Relaxed structures: SiGe5N8

Shear strain was applied to SiGe5N8 between [010] and [001]. The strain is the decrease of the right angle between them, in hundredths of a radian. Indices refer to the conventional cell of the ordered crystal (Pm). On the hexagonal axes of the simpler crystal in which Ge and Si aren't told apart, [001] is of the type <11-20> and [010] is of the type <0001>. Only the atoms relaxed in the strained cells.

SiGe5N8 (Pm), +0.75% shear strain between [010] and [001], relaxed in PBEsol (VASP):
14
Lattice="-0.0149 -3.9698 6.9086 3.0524 0.0114 0 0.0299 7.9832 -0.0001" pbc="T T T"
N 2.317 5.505 0.107
Ge 0.791 5.429 1.139
Ge 0.766 2.313 1.633
N 2.295 1.432 2.083
N 0.768 -1.115 2.299
N 0.778 4.009 2.304
Ge 2.292 -0.246 2.823
Ge 0.776 4.233 4.128
N 2.292 0.086 4.625
N 2.3 5.102 4.662
N 0.771 2.497 4.829
Si 2.3 1.699 5.273
Ge 2.276 -1.376 5.729
N 0.75 -1.393 6.727

SiGe5N8 (Pm), +1.5% shear strain between [010] and [001], relaxed in PBEsol (VASP):
14
Lattice="-0.0298 -3.9698 6.9086 3.0524 0.0229 0 0.0599 7.9832 -0.0001" pbc="T T T"
N 2.345 5.514 0.107
Ge 0.82 5.432 1.139
Ge 0.769 2.316 1.633
N 2.301 1.441 2.083
N 0.773 -1.112 2.298
N 0.79 4.012 2.304
Ge 2.295 -0.237 2.823
Ge 0.789 4.236 4.128
N 2.296 0.094 4.625
N 2.311 5.111 4.662
N 0.78 2.5 4.829
Si 2.31 1.707 5.273
Ge 2.262 -1.368 5.729
N 0.737 -1.391 6.727

SiGe5N8 (Pm), +2.25% shear strain between [010] and [001], relaxed in PBEsol (VASP):
14
Lattice="-0.0447 -3.9698 6.9086 3.0524 0.0343 0 0.0898 7.9832 -0.0001" pbc="T T T"
N 2.373 5.523 0.107
Ge 0.848 5.436 1.139
Ge 0.772 2.319 1.633
N 2.307 1.45 2.084
N 0.778 -1.109 2.298
N 0.803 4.015 2.304
Ge 2.297 -0.228 2.822
Ge 0.802 4.238 4.128
N 2.299 0.102 4.625
N 2.322 5.119 4.662
N 0.788 2.502 4.829
Si 2.321 1.716 5.273
Ge 2.249 -1.36 5.729
N 0.724 -1.389 6.727
